Relaxed structures: MgZn2S3

The amount of As in MgZn2S3 was varied, by putting it in place of one S atom (next to 4 Zn) in cells of 54, 30 and 12 atoms. In each cell the atoms and the lattice relaxed.

MgZn2S3 (I-4m2), relaxed in WC (GPAW):
{"group": "I-4m2", "cell": {"a": 3.847, "c": 16.436}, "sites": [["Mg", "2a", 0, 0, 0], ["S", "2d", 0, 0.5, 0.75], ["S", "4f", 0, 0.5, 0.09], ["Zn", "4e", 0, 0, 0.3299]]}

MgZn2S3 (I-4m2), relaxed in revTPSS (VASP):
{"group": "I-4m2", "cell": {"a": 3.867, "c": 16.469}, "sites": [["Mg", "2a", 0, 0, 0], ["S", "2d", 0, 0.5, 0.75], ["S", "4f", 0, 0.5, 0.0892], ["Zn", "4e", 0, 0, 0.3303]]}

As substituting for S (next to 4 Zn) in MgZn2S3 (I-4m2), 3.7% As, spin-polarized, relaxed in r2SCAN (our DFT code):
{"group": "I-4m2", "cell": {"a": 11.678, "c": 16.395}, "sites": [["As", "2a", 0, 0, 0], ["Mg", "2d", 0, 0.5, 0.75], ["Mg", "8h", 0.1665, 0.3335, 0.25], ["Mg", "8i", 0, 0.1651, 0.7523], ["S", "4e", 0, 0, 0.3384], ["S", "8g", 0.1662, 0.1662, 0.5], ["S", "8i", 0, 0.3314, 0.6627], ["S", "8i", 0, 0.3333, 0.3391], ["S", "8i", 0, 0.3394, 0.9972], ["S", "16j", 0.1661, 0.1683, 0.1599], ["Zn", "4f", 0, 0.5, 0.0809], ["Zn", "8i", 0, 0.1662, 0.4194], ["Zn", "8i", 0, 0.1768, 0.077], ["Zn", "16j", 0.1657, 0.3317, 0.5813]]}

As substituting for S (next to 4 Zn) in MgZn2S3 (I-4m2), 3.7% As, spin-polarized, relaxed in PBEsol (our DFT code):
{"group": "I-4m2", "cell": {"a": 11.596, "c": 16.388}, "sites": [["As", "2c", 0, 0.5, 0.25], ["Mg", "2a", 0, 0, 0], ["Mg", "8g", 0.1663, 0.1663, 0.5], ["Mg", "8i", 0, 0.3342, 0.0013], ["S", "4f", 0, 0.5, 0.5895], ["S", "8h", 0.1663, 0.3337, 0.75], ["S", "8i", 0, 0.1626, 0.2484], ["S", "8i", 0, 0.1667, 0.5901], ["S", "8i", 0, 0.1678, 0.911], ["S", "16j", 0.1671, 0.332, 0.4098], ["Zn", "4e", 0, 0, 0.3304], ["Zn", "8i", 0, 0.3258, 0.3291], ["Zn", "8i", 0, 0.3337, 0.6699], ["Zn", "16j", 0.166, 0.1677, 0.8305]]}

As substituting for S (next to 4 Zn) in MgZn2S3 (I-4m2), 6.67% As, spin-polarized, relaxed in r2SCAN (our DFT code):
{"group": "I-4", "cell": {"a": 8.743, "c": 16.331}, "sites": [["As", "2a", 0, 0, 0], ["Mg", "2d", 0, 0.5, 0.75], ["Mg", "8g", 0.099, 0.8012, 0.2484], ["S", "4e", 0, 0, 0.338], ["S", "8g", 0.0905, 0.2975, 0.4987], ["S", "8g", 0.0993, 0.3007, 0.8396], ["S", "8g", 0.1029, 0.3002, 0.1612], ["Zn", "4f", 0, 0.5, 0.082], ["Zn", "8g", 0.1032, 0.8025, 0.5814], ["Zn", "8g", 0.1062, 0.7879, 0.9223]]}

As substituting for S (next to 4 Zn) in MgZn2S3 (I-4m2), 6.67% As, spin-polarized, relaxed in PBEsol (our DFT code):
{"group": "I-4", "cell": {"a": 8.691, "c": 16.29}, "sites": [["As", "2a", 0, 0, 0], ["Mg", "2d", 0, 0.5, 0.75], ["Mg", "8g", 0.0987, 0.8013, 0.2484], ["S", "4e", 0, 0, 0.339], ["S", "8g", 0.0911, 0.2979, 0.4991], ["S", "8g", 0.0996, 0.3008, 0.8403], ["S", "8g", 0.1029, 0.3007, 0.1604], ["Zn", "4f", 0, 0.5, 0.0814], ["Zn", "8g", 0.1034, 0.8025, 0.5809], ["Zn", "8g", 0.1055, 0.7892, 0.9221]]}

As substituting for S (next to 4 Zn) in MgZn2S3 (I-4m2), 16.7% As, relaxed in r2SCAN (our DFT code):
{"group": "C222", "cell": {"a": 5.418, "b": 17.092, "c": 5.463}, "sites": [["As", "2b", 0, 0.5, 0], ["Mg", "4k", 0.25, 0.25, 0.7535], ["S", "2d", 0, 0, 0.5], ["S", "4g", 0, 0.1623, 0], ["S", "4h", 0, 0.3361, 0.5], ["Zn", "8l", 0.249, 0.0839, 0.2542]]}

As substituting for S (next to 4 Zn) in MgZn2S3 (I-4m2), 16.7% As, relaxed in PBEsol (our DFT code):
{"group": "C222", "cell": {"a": 5.384, "b": 17.046, "c": 5.431}, "sites": [["As", "2b", 0, 0.5, 0], ["Mg", "4k", 0.25, 0.25, 0.7541], ["S", "2d", 0, 0, 0.5], ["S", "4g", 0, 0.1613, 0], ["S", "4h", 0, 0.3369, 0.5], ["Zn", "8l", 0.2484, 0.0836, 0.255]]}

As substituting for S (next to 4 Zn) in MgZn2S3 (I-4m2), 16.7% As, relaxed in WC (GPAW):
{"group": "C222", "cell": {"a": 5.387, "b": 17.05, "c": 5.426}, "sites": [["As", "2b", 0, 0.5, 0], ["Mg", "4k", 0.25, 0.25, 0.7541], ["S", "2d", 0, 0, 0.5], ["S", "4g", 0, 0.1613, 0], ["S", "4h", 0, 0.3369, 0.5], ["Zn", "8l", 0.2482, 0.0836, 0.2549]]}

As substituting for S (next to 4 Zn) in MgZn2S3 (I-4m2), 16.7% As, relaxed in revTPSS (VASP):
{"group": "C222", "cell": {"a": 5.392, "b": 17.125, "c": 5.448}, "sites": [["As", "2d", 0, 0, 0.5], ["Mg", "4k", 0.25, 0.25, 0.7458], ["S", "2b", 0, 0.5, 0], ["S", "4g", 0, 0.164, 0], ["S", "4h", 0, 0.338, 0.5], ["Zn", "8l", 0.2498, 0.4163, 0.2459]]}
